Relaxed structures: TaNb3N4

One point defect at a time was put into TaNb3N4: Ta-on-Nb antisite (site 2 of 2); Ta vacancy; Nb-on-Ta antisite. The perfect cell has 32 atoms. Its lattice was held, and the atoms relaxed.

TaNb3N4 (C2), relaxed in PBEsol (Quantum ESPRESSO):
{"group": "C2", "cell": {"a": 6.426, "b": 5.076, "c": 5.862, "beta": 117.13}, "sites": [["N", "4c", 0.2492, 0.582, 0.3728], ["N", "4c", 0.2498, 0.5848, 0.8767], ["Nb", "2b", 0, 0.4155, 0.5], ["Nb", "4c", 0.001, 0.917, 0.2506], ["Ta", "2a", 0, 0.4169, 0]]}

A neutral Ta-on-Nb antisite (site 2 of 2) in TaNb3N4 (C2), 32-atom cell, relaxed in PBEsol (Quantum ESPRESSO):
32
Lattice="3.753 0 5.2171 2.6735 5.0763 -5.2171 -2.6735 5.0763 5.2171" pbc="T T T"
Nb 2.01 4.655 -3.909
Nb 1.337 7.186 -2.609
N 2.607 5.492 -1.945
N 1.935 2.963 -0.633
N 5.147 5.505 -0.643
N 1.933 8.046 -0.643
Ta 3.212 4.657 0.002
Ta 0 7.193 0
N 1.277 5.508 0.642
Ta 2.55 2.117 1.307
Nb -0.663 4.655 1.307
Nb 2.55 7.195 1.307
N 0.612 2.949 1.938
N 3.819 5.494 1.945
N 0.605 8.031 1.944
Nb 1.878 4.649 2.606
Nb -1.332 7.185 2.611
Nb 1.875 9.724 2.611
N 3.148 2.948 3.261
N -0.064 5.491 3.272
N 3.15 8.031 3.273
Nb 1.201 2.114 3.911
Nb 4.417 4.654 3.91
Nb 1.205 7.191 3.909
N 2.476 5.506 4.574
Ta 3.748 2.116 5.214
Ta 0.541 4.655 5.214
N 1.818 2.969 5.861
N -1.392 5.517 5.862
N 1.811 8.039 5.868
N 1.141 5.503 7.16
Nb 1.743 4.656 9.127

A neutral Ta vacancy in TaNb3N4 (C2), 32-atom cell, relaxed in PBEsol (Quantum ESPRESSO):
{"group": "C2", "cell": {"a": 11.724, "b": 10.153, "c": 6.427, "beta": 117.14}, "sites": [["N", "4c", 0.0629, 0.5416, 0.747], ["N", "4c", 0.0638, 0.7896, 0.2555], ["N", "4c", 0.0644, 0.0297, 0.7561], ["N", "4c", 0.0694, 0.2964, 0.2351], ["N", "4c", 0.1872, 0.0433, 0.247], ["N", "4c", 0.1877, 0.7909, 0.7518], ["N", "4c", 0.1904, 0.5427, 0.2551], ["N", "4c", 0.1972, 0.2982, 0.755], ["Nb", "2a", 0, 0.4584, 0], ["Nb", "2a", 0, 0.9554, 0], ["Nb", "4c", 0.1188, 0.2104, 0.9744], ["Nb", "4c", 0.1217, 0.9597, 0.4987], ["Nb", "4c", 0.1253, 0.7089, 0.0028], ["Nb", "4c", 0.1264, 0.4553, 0.4987], ["Nb", "4c", 0.2451, 0.2106, 0.4927], ["Ta", "2b", 0, 0.7076, 0.5], ["Ta", "4c", 0.2478, 0.9578, 0]]}

A neutral Nb-on-Ta antisite in TaNb3N4 (C2), 32-atom cell, relaxed in PBEsol (Quantum ESPRESSO):
32
Lattice="3.753 0 5.2171 2.6735 5.0763 -5.2171 -2.6735 5.0763 5.2171" pbc="T T T"
Nb 2.01 4.655 -3.91
Nb 1.337 7.185 -2.609
N 2.61 5.492 -1.945
N 1.936 2.967 -0.642
N 5.149 5.506 -0.644
N 1.932 8.034 -0.645
Ta 0 2.116 0.001
Ta 3.213 4.653 0
Ta 0 7.193 -0.001
N 1.278 5.506 0.644
Nb 2.548 2.115 1.31
Nb -0.668 4.655 1.305
Nb 2.551 7.193 1.305
N 0.604 2.956 1.945
N 3.816 5.492 1.945
N 0.606 8.031 1.945
Nb 1.874 4.65 2.609
Nb -1.337 7.187 2.609
Nb 1.879 9.727 2.608
N 3.147 2.955 3.272
N -0.065 5.498 3.261
N 3.149 8.032 3.272
Nb 1.202 2.117 3.913
Nb -2.005 4.655 3.913
Nb 4.417 4.655 3.91
Nb 1.204 7.191 3.907
N 2.482 5.512 4.567
Nb 0.54 4.655 5.217
N 1.821 2.958 5.862
N -1.403 5.512 5.868
N 1.817 8.044 5.859
N 1.144 5.498 7.173
